Relaxed structures: LaAg3Al2

In LaAg3Al2, one Al atom in 12 was replaced by Zn or In. All runs used one cell of 36 atoms, in which the atoms and the lattice relaxed.

LaAg3Al2 (P6/mmm), relaxed in r2SCAN+D3(BJ):
{"group": "P6/mmm", "cell": {"a": 5.698, "c": 4.234}, "sites": [["Ag", "3g", 0, 0.5, 0.5], ["Al", "2c", "1/3", "2/3", 0], ["La", "1a", 0, 0, 0]]}

Zn substituting for Al in LaAg3Al2 (P6/mmm), 1 in 12, relaxed in r2SCAN:
{"group": "R32", "cell": {"a": 9.931, "c": 25.563}, "sites": [["Ag", "18f", 0, 0.1674, 0.5833], ["Ag", "18f", 0.0011, 0.167, 0.7496], ["Ag", "18f", 0.0014, 0.1671, 0.9167], ["Al", "3a", 0, 0, 0], ["Al", "6c", 0, 0, 0.1669], ["Al", "6c", 0, 0, 0.3339], ["Al", "9d", 0, 0.3331, 0], ["Al", "9e", 0, 0.3403, 0.5], ["La", "9d", 0, 0.6676, 0], ["La", "9e", 0, 0.6752, 0.5], ["Zn", "3b", 0, 0, 0.5]]}

Zn substituting for Al in LaAg3Al2 (P6/mmm), 1 in 12, relaxed in PBEsol:
{"group": "R32", "cell": {"a": 9.829, "c": 25.391}, "sites": [["Ag", "18f", 0, 0.1671, 0.4166], ["Ag", "18f", 0.0009, 0.1669, 0.7497], ["Ag", "18f", 0.0012, 0.167, 0.9167], ["Al", "3a", 0, 0, 0], ["Al", "6c", 0, 0, 0.1668], ["Al", "6c", 0, 0, 0.3337], ["Al", "9d", 0, 0.3335, 0], ["Al", "9e", 0, 0.3388, 0.5], ["La", "9d", 0, 0.6676, 0], ["La", "9e", 0, 0.6746, 0.5], ["Zn", "3b", 0, 0, 0.5]]}

Zn substituting for Al in LaAg3Al2 (P6/mmm), 1 in 12, relaxed in r2SCAN+D3(BJ):
{"group": "R32", "cell": {"a": 9.854, "c": 25.449}, "sites": [["Ag", "18f", 0, 0.1673, 0.5833], ["Ag", "18f", 0.001, 0.1669, 0.7496], ["Ag", "18f", 0.0013, 0.167, 0.9167], ["Al", "3a", 0, 0, 0], ["Al", "6c", 0, 0, 0.1669], ["Al", "6c", 0, 0, 0.3338], ["Al", "9d", 0, 0.3333, 0], ["Al", "9e", 0, 0.34, 0.5], ["La", "9d", 0, 0.6676, 0], ["La", "9e", 0, 0.675, 0.5], ["Zn", "3b", 0, 0, 0.5]]}

In substituting for Al in LaAg3Al2 (P6/mmm), 1 in 12, relaxed in r2SCAN:
{"group": "R32", "cell": {"a": 9.965, "c": 25.697}, "sites": [["Ag", "18f", 0.0003, 0.1697, 0.5868], ["Ag", "18f", 0.0006, 0.1664, 0.9164], ["Ag", "18f", 0.0009, 0.1672, 0.7506], ["Al", "3a", 0, 0, 0], ["Al", "6c", 0, 0, 0.1666], ["Al", "6c", 0, 0, 0.3318], ["Al", "9d", 0, 0.3295, 0], ["Al", "9e", 0, 0.3319, 0.5], ["In", "3b", 0, 0, 0.5], ["La", "9d", 0, 0.6656, 0], ["La", "9e", 0, 0.6632, 0.5]]}

In substituting for Al in LaAg3Al2 (P6/mmm), 1 in 12, relaxed in PBEsol:
{"group": "R32", "cell": {"a": 9.864, "c": 25.523}, "sites": [["Ag", "18f", 0.0002, 0.1694, 0.5868], ["Ag", "18f", 0.0007, 0.1665, 0.9164], ["Ag", "18f", 0.0009, 0.1672, 0.7506], ["Al", "3a", 0, 0, 0], ["Al", "6c", 0, 0, 0.1666], ["Al", "6c", 0, 0, 0.3317], ["Al", "9d", 0, 0.3298, 0], ["Al", "9e", 0, 0.3312, 0.5], ["In", "3b", 0, 0, 0.5], ["La", "9d", 0, 0.6657, 0], ["La", "9e", 0, 0.6631, 0.5]]}

In substituting for Al in LaAg3Al2 (P6/mmm), 1 in 12, relaxed in r2SCAN+D3(BJ):
{"group": "R32", "cell": {"a": 9.892, "c": 25.566}, "sites": [["Ag", "18f", 0.0004, 0.1696, 0.0868], ["Ag", "18f", 0.0006, 0.1664, 0.4164], ["Ag", "18f", 0.0009, 0.1672, 0.2506], ["Al", "3b", 0, 0, 0.5], ["Al", "6c", 0, 0, 0.1682], ["Al", "6c", 0, 0, 0.3334], ["Al", "9d", 0, 0.3317, 0], ["Al", "9e", 0, 0.3296, 0.5], ["In", "3a", 0, 0, 0], ["La", "9d", 0, 0.6632, 0], ["La", "9e", 0, 0.6657, 0.5]]}
